Relaxed structures: Nb6CN5

In Nb6CN5, every Nb atom was replaced by Ti, Zr or Ta. Each began in the structure of Nb6CN5, and the atoms and the lattice relaxed within its symmetry.

Nb6CN5 (P-31m), relaxed in PBEsol (our DFT code):
{"group": "P-31m", "cell": {"a": 5.157, "c": 5.473}, "sites": [["C", "1b", 0, 0, 0.5], ["N", "1a", 0, 0, 0], ["N", "2c", "1/3", "2/3", 0], ["N", "2d", "1/3", "2/3", 0.5], ["Nb", "6k", 0, 0.3328, 0.7489]]}

Nb6CN5 (P-31m), relaxed in LDA (VASP):
{"group": "P-31m", "cell": {"a": 5.131, "c": 5.444}, "sites": [["C", "1b", 0, 0, 0.5], ["N", "1a", 0, 0, 0], ["N", "2c", "1/3", "2/3", 0], ["N", "2d", "1/3", "2/3", 0.5], ["Nb", "6k", 0, 0.333, 0.749]]}

Nb6CN5 (P-31m), relaxed in SCAN+rVV10 (VASP):
{"group": "P-31m", "cell": {"a": 5.165, "c": 5.522}, "sites": [["C", "1b", 0, 0, 0.5], ["N", "1a", 0, 0, 0], ["N", "2c", "1/3", "2/3", 0], ["N", "2d", "1/3", "2/3", 0.5], ["Nb", "6k", 0, 0.3325, 0.7487]]}

Nb6CN5 (P-31m), relaxed in rSCAN (VASP):
{"group": "P-31m", "cell": {"a": 5.174, "c": 5.523}, "sites": [["C", "1b", 0, 0, 0.5], ["N", "1a", 0, 0, 0], ["N", "2c", "1/3", "2/3", 0], ["N", "2d", "1/3", "2/3", 0.5], ["Nb", "6k", 0, 0.3326, 0.7487]]}

Nb6CN5 (P-31m), relaxed in HSE12 (our DFT code):
{"group": "P-31m", "cell": {"a": 5.141, "c": 5.49}, "sites": [["C", "1b", 0, 0, 0.5], ["N", "1a", 0, 0, 0], ["N", "2c", "1/3", "2/3", 0], ["N", "2d", "1/3", "2/3", 0.5], ["Nb", "6k", 0, 0.3327, 0.7487]]}

Nb6CN5 (P-31m), relaxed in HSE06 (our DFT code):
{"group": "P-31m", "cell": {"a": 5.15, "c": 5.492}, "sites": [["C", "1b", 0, 0, 0.5], ["N", "1a", 0, 0, 0], ["N", "2c", "1/3", "2/3", 0], ["N", "2d", "1/3", "2/3", 0.5], ["Nb", "6k", 0, 0.3327, 0.7487]]}

Ti6CN5 (P-31m), relaxed in PBEsol (our DFT code) (doubtful: two programs disagree under PBEsol):
{"group": "P-31m", "cell": {"a": 5.07, "c": 5.069}, "sites": [["C", "1b", 0, 0, 0.5], ["N", "1a", 0, 0, 0], ["N", "2c", "1/3", "2/3", 0], ["N", "2d", "1/3", "2/3", 0.5], ["Ti", "6k", 0, 0.3343, 0.747]]}

Ti6CN5 (P-31m), relaxed in LDA (VASP):
{"group": "P-31m", "cell": {"a": 5.035, "c": 5.035}, "sites": [["C", "1b", 0, 0, 0.5], ["N", "1a", 0, 0, 0], ["N", "2c", "1/3", "2/3", 0], ["N", "2d", "1/3", "2/3", 0.5], ["Ti", "6k", 0, 0.3345, 0.7476]]}

Ti6CN5 (P-31m), relaxed in rSCAN (VASP):
{"group": "P-31m", "cell": {"a": 5.101, "c": 5.111}, "sites": [["C", "1b", 0, 0, 0.5], ["N", "1a", 0, 0, 0], ["N", "2c", "1/3", "2/3", 0], ["N", "2d", "1/3", "2/3", 0.5], ["Ti", "6k", 0, 0.3341, 0.746]]}

Ti6CN5 (P-31m), relaxed in HSE06 (our DFT code):
{"group": "P-31m", "cell": {"a": 5.074, "c": 5.077}, "sites": [["C", "1b", 0, 0, 0.5], ["N", "1a", 0, 0, 0], ["N", "2c", "1/3", "2/3", 0], ["N", "2d", "1/3", "2/3", 0.5], ["Ti", "6k", 0, 0.3338, 0.7441]]}

Zr6CN5 (P-31m), relaxed in PBEsol (our DFT code):
{"group": "P-31m", "cell": {"a": 5.505, "c": 5.461}, "sites": [["C", "1b", 0, 0, 0.5], ["N", "1a", 0, 0, 0], ["N", "2c", "1/3", "2/3", 0], ["N", "2d", "1/3", "2/3", 0.5], ["Zr", "6k", 0, 0.334, 0.7479]]}

Zr6CN5 (P-31m), relaxed in LDA (VASP):
{"group": "P-31m", "cell": {"a": 5.478, "c": 5.434}, "sites": [["C", "1b", 0, 0, 0.5], ["N", "1a", 0, 0, 0], ["N", "2c", "1/3", "2/3", 0], ["N", "2d", "1/3", "2/3", 0.5], ["Zr", "6k", 0, 0.3341, 0.7484]]}

Zr6CN5 (P-31m), relaxed in rSCAN (VASP):
{"group": "P-31m", "cell": {"a": 5.539, "c": 5.504}, "sites": [["C", "1b", 0, 0, 0.5], ["N", "1a", 0, 0, 0], ["N", "2c", "1/3", "2/3", 0], ["N", "2d", "1/3", "2/3", 0.5], ["Zr", "6k", 0, 0.3337, 0.7464]]}

Zr6CN5 (P-31m), relaxed in HSE06 (our DFT code):
{"group": "P-31m", "cell": {"a": 5.523, "c": 5.473}, "sites": [["C", "1b", 0, 0, 0.5], ["N", "1a", 0, 0, 0], ["N", "2c", "1/3", "2/3", 0], ["N", "2d", "1/3", "2/3", 0.5], ["Zr", "6k", 0, 0.3336, 0.7451]]}

Ta6CN5 (P-31m), relaxed in PBEsol (our DFT code) (doubtful: two programs disagree under PBEsol):
{"group": "P-31m", "cell": {"a": 5.135, "c": 5.515}, "sites": [["C", "1b", 0, 0, 0.5], ["N", "1a", 0, 0, 0], ["N", "2c", "1/3", "2/3", 0], ["N", "2d", "1/3", "2/3", 0.5], ["Ta", "6k", 0, 0.3322, 0.7486]]}

Ta6CN5 (P-31m), relaxed in LDA (VASP):
{"group": "P-31m", "cell": {"a": 5.116, "c": 5.492}, "sites": [["C", "1b", 0, 0, 0.5], ["N", "1a", 0, 0, 0], ["N", "2c", "1/3", "2/3", 0], ["N", "2d", "1/3", "2/3", 0.5], ["Ta", "6k", 0, 0.3324, 0.7487]]}

Ta6CN5 (P-31m), relaxed in SCAN+rVV10 (VASP):
{"group": "P-31m", "cell": {"a": 5.124, "c": 5.556}, "sites": [["C", "1b", 0, 0, 0.5], ["N", "1a", 0, 0, 0], ["N", "2c", "1/3", "2/3", 0], ["N", "2d", "1/3", "2/3", 0.5], ["Ta", "6k", 0, 0.3319, 0.7483]]}

Ta6CN5 (P-31m), relaxed in rSCAN (VASP):
{"group": "P-31m", "cell": {"a": 5.15, "c": 5.571}, "sites": [["C", "1b", 0, 0, 0.5], ["N", "1a", 0, 0, 0], ["N", "2c", "1/3", "2/3", 0], ["N", "2d", "1/3", "2/3", 0.5], ["Ta", "6k", 0, 0.3319, 0.7483]]}

Ta6CN5 (P-31m), relaxed in HSE12 (our DFT code):
{"group": "P-31m", "cell": {"a": 5.129, "c": 5.538}, "sites": [["C", "1b", 0, 0, 0.5], ["N", "1a", 0, 0, 0], ["N", "2c", "1/3", "2/3", 0], ["N", "2d", "1/3", "2/3", 0.5], ["Ta", "6k", 0, 0.3322, 0.7484]]}

Ta6CN5 (P-31m), relaxed in HSE06 (our DFT code):
{"group": "P-31m", "cell": {"a": 5.137, "c": 5.54}, "sites": [["C", "1b", 0, 0, 0.5], ["N", "1a", 0, 0, 0], ["N", "2c", "1/3", "2/3", 0], ["N", "2d", "1/3", "2/3", 0.5], ["Ta", "6k", 0, 0.3322, 0.7485]]}

Zr6CN5 (P-31m), held on the lattice of Nb6CN5, relaxed in r2SCAN (our DFT code):
{"group": "P-31m", "cell": {"a": 5.182, "c": 5.535}, "sites": [["C", "1b", 0, 0, 0.5], ["N", "1a", 0, 0, 0], ["N", "2c", "1/3", "2/3", 0], ["N", "2d", "1/3", "2/3", 0.5], ["Zr", "6k", 0, 0.3346, 0.7474]]}

Zr6CN5 (P-31m), held on the lattice of Nb6CN5, relaxed in PBEsol (our DFT code):
{"group": "P-31m", "cell": {"a": 5.157, "c": 5.473}, "sites": [["C", "1b", 0, 0, 0.5], ["N", "1a", 0, 0, 0], ["N", "2c", "1/3", "2/3", 0], ["N", "2d", "1/3", "2/3", 0.5], ["Zr", "6k", 0, 0.3347, 0.7484]]}

Zr6CN5 (P-31m), held on the lattice of Nb6CN5, relaxed in LDA (VASP):
{"group": "P-31m", "cell": {"a": 5.131, "c": 5.444}, "sites": [["C", "1b", 0, 0, 0.5], ["N", "1a", 0, 0, 0], ["N", "2c", "1/3", "2/3", 0], ["N", "2d", "1/3", "2/3", 0.5], ["Zr", "6k", 0, 0.3348, 0.7487]]}

Zr6CN5 (P-31m), held on the lattice of Nb6CN5, relaxed in rSCAN (VASP):
{"group": "P-31m", "cell": {"a": 5.175, "c": 5.524}, "sites": [["C", "1b", 0, 0, 0.5], ["N", "1a", 0, 0, 0], ["N", "2c", "1/3", "2/3", 0], ["N", "2d", "1/3", "2/3", 0.5], ["Zr", "6k", 0, 0.3345, 0.7476]]}

Zr6CN5 (P-31m), held on the lattice of Nb6CN5, relaxed in HSE06 (our DFT code):
{"group": "P-31m", "cell": {"a": 5.15, "c": 5.493}, "sites": [["C", "1b", 0, 0, 0.5], ["N", "1a", 0, 0, 0], ["N", "2c", "1/3", "2/3", 0], ["N", "2d", "1/3", "2/3", 0.5], ["Zr", "6k", 0, 0.3345, 0.7469]]}
